Relaxed structures: NbRu2Al

Films of NbRu2Al with (110) faces were cut to different thicknesses. Each has the bulk's composition, and bare surfaces. The in-plane lattice was held at the bulk's, and all atoms relaxed.

The (110) surface of NbRu2Al (P4/mmm), 4.4 Å film, relaxed in r2SCAN (VASP):
8
Lattice="6.0704 0 0 0 4.385 0 0 0 15.1806" pbc="T T F"
Nb 0 2.193 6.453
Al 3.035 2.193 6.46
Ru 1.5 0 6.651
Ru 4.57 0 6.651
Ru 1.5 2.193 8.53
Ru 4.57 2.193 8.53
Nb 0 0 8.727
Al 3.035 0 8.721

The (110) surface of NbRu2Al (P4/mmm), 4.4 Å film, relaxed in PBEsol (VASP):
8
Lattice="6.0444 0 0 0 4.3599 0 0 0 15.1806" pbc="T T F"
Nb 0 2.18 6.444
Al 3.022 2.18 6.432
Ru 1.487 0 6.668
Ru 4.557 0 6.668
Ru 1.487 2.18 8.512
Ru 4.557 2.18 8.512
Nb 0 0 8.737
Al 3.022 0 8.748

The (110) surface of NbRu2Al (P4/mmm), 6.5 Å film, relaxed in r2SCAN (VASP):
12
Lattice="6.0704 0 0 0 4.385 0 0 0 17.3612" pbc="T T F"
Nb 0 2.193 6.449
Al 3.035 2.193 6.43
Ru 1.577 0 6.629
Ru 4.493 0 6.629
Nb 0 0 8.681
Al 3.035 0 8.681
Ru 1.513 2.193 8.681
Ru 4.558 2.193 8.681
Ru 1.577 0 10.732
Ru 4.493 0 10.732
Nb 0 2.193 10.913
Al 3.035 2.193 10.931

The (110) surface of NbRu2Al (P4/mmm), 6.5 Å film, relaxed in PBEsol (VASP):
12
Lattice="6.0444 0 0 0 4.3599 0 0 0 17.3612" pbc="T T F"
Al 3.022 2.18 6.409
Nb 0 2.18 6.472
Ru 1.566 0 6.639
Ru 4.478 0 6.639
Nb 0 0 8.681
Al 3.022 0 8.681
Ru 1.512 2.18 8.681
Ru 4.532 2.18 8.681
Ru 1.566 0 10.722
Ru 4.478 0 10.722
Nb 0 2.18 10.889
Al 3.022 2.18 10.952

The (110) surface of NbRu2Al (P4/mmm), 8.7 Å film, relaxed in r2SCAN (VASP):
16
Lattice="6.0704 0 0 0 4.385 0 0 0 19.5418" pbc="T T F"
Nb 0 2.193 6.403
Al 3.035 2.193 6.444
Ru 1.566 0 6.642
Ru 4.505 0 6.642
Nb 0 0 8.631
Al 3.035 0 8.722
Ru 1.535 2.193 8.669
Ru 4.536 2.193 8.669
Al 3.035 2.193 10.82
Ru 1.535 0 10.873
Ru 4.536 0 10.873
Nb 0 2.193 10.911
Ru 1.566 2.193 12.899
Ru 4.505 2.193 12.899
Nb 0 0 13.139
Al 3.035 0 13.098

The (110) surface of NbRu2Al (P4/mmm), 8.7 Å film, relaxed in PBEsol (VASP):
16
Lattice="6.0444 0 0 0 4.3599 0 0 0 19.5418" pbc="T T F"
Nb 0 2.18 6.431
Al 3.022 2.18 6.432
Ru 1.556 0 6.659
Ru 4.488 0 6.659
Nb 0 0 8.641
Al 3.022 0 8.727
Ru 1.528 2.18 8.672
Ru 4.516 2.18 8.672
Al 3.022 2.18 10.815
Ru 1.528 0 10.87
Ru 4.516 0 10.87
Nb 0 2.18 10.901
Ru 1.556 2.18 12.882
Ru 4.488 2.18 12.882
Nb 0 0 13.111
Al 3.022 0 13.109
